Relaxed structures: AgBiSe2

In AgBiSe2, every Se atom was replaced by O or S. Each began in the structure of AgBiSe2, and the atoms and the lattice relaxed within its symmetry.

AgBiO2 (R-3m), unstable to distortion according to a learned potential, relaxed in PBE (GPAW):
{"group": "R-3m", "cell": {"a": 3.603, "c": 16.985}, "sites": [["Ag", "3a", 0, 0, 0], ["Bi", "3b", 0, 0, 0.5], ["O", "6c", 0, 0, 0.2407]]}

AgBiS2 (R-3m), held on the lattice of AgBiSe2, relaxed in PBE (GPAW):
{"group": "R-3m", "cell": {"a": 4.198, "c": 19.854}, "sites": [["Ag", "3a", 0, 0, 0], ["Bi", "3b", 0, 0, 0.5], ["S", "6c", 0, 0, 0.249]]}
